Relaxed structures: In8TeSSe6

In In8TeSSe6, every Te atom was replaced by Mo or W. Each began in the structure of In8TeSSe6, and the atoms and the lattice relaxed within its symmetry.

In8MoSSe6 (P3m1), unstable to distortion according to a learned potential, relaxed in rVV10:
{"group": "P3m1", "cell": {"a": 4.057, "c": 32.984}, "sites": [["In", "1a", 0, 0, 0.0916], ["In", "1a", 0, 0, 0.1784], ["In", "1a", 0, 0, 0.5766], ["In", "1a", 0, 0, 0.6625], ["In", "1b", "1/3", "2/3", 0.3257], ["In", "1b", "1/3", "2/3", 0.4135], ["In", "1b", "1/3", "2/3", 0.8346], ["In", "1b", "1/3", "2/3", 0.9206], ["Mo", "1b", "1/3", "2/3", 0.2381], ["S", "1a", 0, 0, 0.4472], ["Se", "1a", 0, 0, 0.2662], ["Se", "1a", 0, 0, 0.7945], ["Se", "1a", 0, 0, 0.9604], ["Se", "1b", "1/3", "2/3", 0.0512], ["Se", "1b", "1/3", "2/3", 0.5366], ["Se", "1b", "1/3", "2/3", 0.7023]]}
